Relaxed structures: Bi4Sb2Te9

One point defect at a time was put into a sheet of Bi4Sb2Te9: Sb vacancy; Bi-on-Sb antisite. The perfect cell has 30 atoms. Its lattice was held, and the atoms relaxed.

A neutral Sb vacancy in a sheet of Bi4Sb2Te9, 30-atom cell, relaxed in r2SCAN (doubtful: the cell, or its vacuum, may be too small for this result):
29
Lattice="-2.1776 -11.37 0 8.7274 -0.0033 0 0 0 20.6392" pbc="T T F"
Te 0.851 -8.702 6.384
Te 3.618 -8.724 6.419
Te 6.549 -5.139 6.555
Te 2.192 -4.928 6.593
Te -0.015 -1.175 6.575
Te 4.363 -1.155 6.631
Bi 6.646 -2.49 8.171
Bi 2.082 -2.384 8.229
Bi 0.068 -6.248 8.33
Bi 4.314 -6.246 8.296
Sb 2.181 -10.289 8.577
Te 6.551 -7.662 10.316
Te -0.002 -3.817 10.312
Te 4.356 -3.821 10.335
Te -0.047 -11.358 10.379
Te 2.183 -7.629 10.366
Te 6.583 -0.065 10.367
Sb 4.372 -1.189 12.165
Bi 6.518 -5.167 12.265
Bi 4.391 -8.896 12.383
Bi -0.02 -8.846 12.409
Bi 2.202 -5.078 12.37
Sb -0.028 -1.305 12.513
Te 2.188 -10.281 14.015
Te 2.236 -2.473 13.989
Te 6.457 -2.471 13.96
Te 6.543 -10.226 14.124
Te 4.37 -6.375 14.097
Te -0.005 -6.328 14.112

A neutral Sb vacancy in a sheet of Bi4Sb2Te9, 30-atom cell, relaxed in PBEsol (doubtful: the cell, or its vacuum, may be too small for this result):
29
Lattice="-2.1483 -11.2135 0 8.6074 -0.0027 0 0 0 20.6392" pbc="T T F"
Te 0.805 -8.587 6.45
Te 3.569 -8.625 6.478
Te 6.465 -5.074 6.578
Te 2.163 -4.883 6.617
Te -0.012 -1.136 6.602
Te 4.302 -1.113 6.65
Bi 6.545 -2.459 8.2
Bi 4.267 -6.189 8.335
Bi 2.066 -2.361 8.256
Bi 0.06 -6.183 8.37
Sb 2.151 -10.151 8.641
Te 6.463 -7.591 10.3
Te -0.001 -3.734 10.329
Te 4.296 -3.747 10.31
Te 6.555 -0.038 10.337
Te -0.118 -11.178 10.361
Te 2.158 -7.531 10.367
Sb 4.306 -1.176 12.106
Bi 6.427 -5.089 12.241
Bi 2.178 -5.002 12.339
Bi 4.332 -8.78 12.378
Bi -0.022 -8.73 12.409
Sb -0.024 -1.294 12.447
Te 2.253 -2.422 13.94
Te 6.32 -2.443 13.908
Te 2.158 -10.156 14
Te 6.452 -10.092 14.113
Te 4.314 -6.278 14.083
Te -0.005 -6.21 14.092
